Relaxed structures: NbVMoO8

The amount of F in NbVMoO8 was varied, by putting it in place of one O atom (site 5 of 8) in cells of 22 and 11 atoms. In each cell the atoms and the lattice relaxed.

NbVMoO8 (Cm), relaxed in vdW-DF-cx (SIESTA):
{"group": "Cm", "cell": {"a": 20.063, "b": 3.744, "c": 3.948, "beta": 90.56}, "sites": [["Mo", "2a", 0.0007, 0.5, 0.018], ["Nb", "2a", 0.3108, 0, 0.9881], ["O", "2a", 0.0029, 0.5, 0.4589], ["O", "2a", 0.0048, 0, 0.9517], ["O", "2a", 0.0977, 0.5, 0.9516], ["O", "2a", 0.1861, 0.5, 0.4433], ["O", "2a", 0.205, 0, 0.9588], ["O", "2a", 0.2844, 0.5, 0.9421], ["O", "2a", 0.3162, 0, 0.4497], ["O", "2a", 0.4088, 0, 0.9502], ["V", "2a", 0.1825, 0.5, 0.0346]]}

F substituting for O (site 5 of 8) in NbVMoO8 (Cm), 6.25% F, spin-polarized, relaxed in r2SCAN (VASP) (doubtful: the result may have an error that comes from the set-up or the analysis):
22
Lattice="0.199 -3.7922 3.7871 0.1124 -3.9138 -3.8946 9.972 1.4848 0.1482" pbc="T T T"
O 0.143 -2.456 -1.773
O 10.08 -4.375 -1.702
O 3.79 -2.201 -1.736
O 6.84 -3.548 -1.206
V 6.611 0.141 -0.284
O 0.415 -0.238 -0.097
Nb 3.803 -5.736 0.036
Mo 10.149 -4.814 -0.004
O 5.632 -1.184 0.028
O 5.997 -6.125 0.136
O 2.006 -5.497 0.091
Nb 3.794 -2.134 0.101
Mo 10.026 -0.956 0.114
F 3.291 -0.069 0.106
V 6.645 -4.318 0.18
O 8.234 -0.269 0.214
O 8.404 -5.059 0.327
O 4.554 -3.924 0.322
O 1.943 -2.45 0.28
O 9.727 -2.626 0.456
O 6.888 -3.429 1.83
O 3.951 -1.844 2.104

F substituting for O (site 5 of 8) in NbVMoO8 (Cm), 6.25% F, spin-polarized, relaxed in PBEsol (VASP) (doubtful):
22
Lattice="0.1582 -3.817 3.724 0.1577 -3.9118 -3.8056 10.0679 1.4885 0.0272" pbc="T T T"
O 3.878 -2.331 -1.804
O 0.113 -2.148 -1.744
O 6.841 -3.537 -1.207
V 6.657 0.137 -0.354
O 5.678 -1.176 -0.089
F 3.337 -0.095 -0.081
O 2.052 -5.524 0.017
O 6.06 -6.116 0.072
Nb 3.863 -5.742 0.074
Mo 10.318 -4.802 0.095
V 6.805 -4.4 0.137
O 9.851 -2.623 0.112
Nb 3.805 -2.138 0.111
Mo 10.106 -0.917 0.127
O 8.26 -0.28 0.103
O 8.439 -5.031 0.224
O 1.977 -2.452 0.186
O 0.365 -0.23 0.227
O 4.567 -3.959 0.268
O 6.913 -3.43 1.664
O 4.016 -1.887 1.978
O 10.071 -0.712 2.051

F substituting for O (site 5 of 8) in NbVMoO8 (Cm), 12.5% F, relaxed in r2SCAN (VASP) (doubtful: two programs disagree under PBEsol):
11
Lattice="0 3.7946 0 -0.0593 0 3.9241 10.0975 -1.8973 -0.1529" pbc="T T T"
O 8.115 0 -0.056
F 4.139 0 0.018
O -0.001 0 0.14
O 5.895 1.897 0.079
O 1.965 1.897 0.152
Nb 3.768 1.897 0.407
O 10.055 0 1.931
O 6.192 0 2.038
O 3.793 1.897 2.178
V 6.4 0 3.661
Mo 10.036 0 3.655

F substituting for O (site 5 of 8) in NbVMoO8 (Cm), 12.5% F, relaxed in PBEsol (VASP) (doubtful: two programs disagree under PBEsol):
11
Lattice="0 3.8083 0 -0.0498 0 3.8403 10.1317 -1.9041 -0.1244" pbc="T T T"
F 4.136 0 0.026
O 8.139 0 -0.026
O 10.127 1.904 -0.012
O 1.965 1.904 0.145
O 5.915 1.904 0.095
Nb 3.778 1.904 0.326
O 10.094 0 1.912
O 6.227 0 2.001
O 3.828 1.904 2.12
V 6.439 0 3.635
Mo -0.05 1.904 3.827

F substituting for O (site 5 of 8) in NbVMoO8 (Cm), 12.5% F, relaxed in vdW-DF-cx (SIESTA):
11
Lattice="0 3.8123 0 -0.0593 0 3.8956 10.1463 -1.9062 -0.1509" pbc="T T T"
O 8.149 0 -0.055
O 10.143 -1.906 0.001
F 4.15 0 -0.009
O 1.968 1.906 0.148
O 5.926 1.906 0.083
Nb 3.791 1.906 0.369
O 10.103 0 1.914
O 6.216 0 2.011
O 3.824 1.906 2.162
V 6.434 0 3.644
Mo -0.055 1.906 3.836
